Relaxed structures: WCrMn4

In WCrMn4, one W atom in 4 was replaced by Fe, Mo or Re. All runs used one cell of 24 atoms, in which the atoms and the lattice relaxed.

WCrMn4 (F-43m), relaxed in PBEsol (our DFT code):
{"group": "F-43m", "cell": {"a": 6.505}, "sites": [["Cr", "4c", 0.25, 0.25, 0.25], ["Mn", "16e", 0.1246, 0.1246, 0.6246], ["W", "4a", 0, 0, 0]]}

WCrMn4 (F-43m), relaxed in HSE06 (our DFT code):
{"group": "F-43m", "cell": {"a": 6.485}, "sites": [["Cr", "4c", 0.25, 0.25, 0.25], ["Mn", "16e", 0.1248, 0.1248, 0.6248], ["W", "4a", 0, 0, 0]]}

Fe substituting for W in WCrMn4 (F-43m), 1 in 4, spin-polarized, relaxed in PBEsol (our DFT code):
{"group": "P-43m", "cell": {"a": 6.47}, "sites": [["Cr", "4e", 0.2435, 0.2435, 0.2435], ["Fe", "1a", 0, 0, 0], ["Mn", "4e", 0.3759, 0.3759, 0.6241], ["Mn", "12i", 0.1225, 0.1225, 0.629], ["W", "3c", 0, 0.5, 0.5]]}

Fe substituting for W in WCrMn4 (F-43m), 1 in 4, spin-polarized, relaxed in r2SCAN (VASP) (doubtful):
{"group": "P-43m", "cell": {"a": 6.633}, "sites": [["Cr", "4e", 0.2496, 0.2496, 0.2496], ["Fe", "1a", 0, 0, 0], ["Mn", "4e", 0.3765, 0.3765, 0.6235], ["Mn", "12i", 0.124, 0.124, 0.6255], ["W", "3c", 0, 0.5, 0.5]]}

Mo substituting for W in WCrMn4 (F-43m), 1 in 4, relaxed in PBEsol (our DFT code):
{"group": "P-43m", "cell": {"a": 6.504}, "sites": [["Cr", "4e", 0.2499, 0.2499, 0.2499], ["Mn", "4e", 0.3755, 0.3755, 0.6245], ["Mn", "12i", 0.1244, 0.1244, 0.6247], ["Mo", "1a", 0, 0, 0], ["W", "3c", 0, 0.5, 0.5]]}

Mo substituting for W in WCrMn4 (F-43m), 1 in 4, relaxed in r2SCAN (VASP):
{"group": "P-43m", "cell": {"a": 6.527}, "sites": [["Cr", "4e", 0.25, 0.25, 0.25], ["Mn", "4e", 0.3754, 0.3754, 0.6246], ["Mn", "12i", 0.1244, 0.1244, 0.6247], ["Mo", "1a", 0, 0, 0], ["W", "3c", 0, 0.5, 0.5]]}

Mo substituting for W in WCrMn4 (F-43m), 1 in 4, relaxed in HSE06 (our DFT code):
{"group": "P-43m", "cell": {"a": 6.483}, "sites": [["Cr", "4e", 0.2503, 0.2503, 0.2503], ["Mn", "4e", 0.3749, 0.3749, 0.6251], ["Mn", "12i", 0.124, 0.124, 0.6253], ["Mo", "1a", 0, 0, 0], ["W", "3c", 0, 0.5, 0.5]]}

Re substituting for W in WCrMn4 (F-43m), 1 in 4, relaxed in PBEsol (our DFT code):
{"group": "P-43m", "cell": {"a": 6.494}, "sites": [["Cr", "4e", 0.2475, 0.2475, 0.2475], ["Mn", "4e", 0.3757, 0.3757, 0.6243], ["Mn", "12i", 0.1237, 0.1237, 0.6257], ["Re", "1a", 0, 0, 0], ["W", "3c", 0, 0.5, 0.5]]}

Re substituting for W in WCrMn4 (F-43m), 1 in 4, relaxed in r2SCAN (VASP):
{"group": "P-43m", "cell": {"a": 6.516}, "sites": [["Cr", "4e", 0.2471, 0.2471, 0.2471], ["Mn", "4e", 0.3756, 0.3756, 0.6244], ["Mn", "12i", 0.1236, 0.1236, 0.6257], ["Re", "1a", 0, 0, 0], ["W", "3c", 0, 0.5, 0.5]]}

Re substituting for W in WCrMn4 (F-43m), 1 in 4, relaxed in HSE06 (our DFT code):
{"group": "P-43m", "cell": {"a": 6.471}, "sites": [["Cr", "4e", 0.2465, 0.2465, 0.2465], ["Mn", "4e", 0.3776, 0.3776, 0.6224], ["Mn", "12i", 0.1209, 0.1209, 0.6243], ["Re", "1a", 0, 0, 0], ["W", "3c", 0, 0.5, 0.5]]}
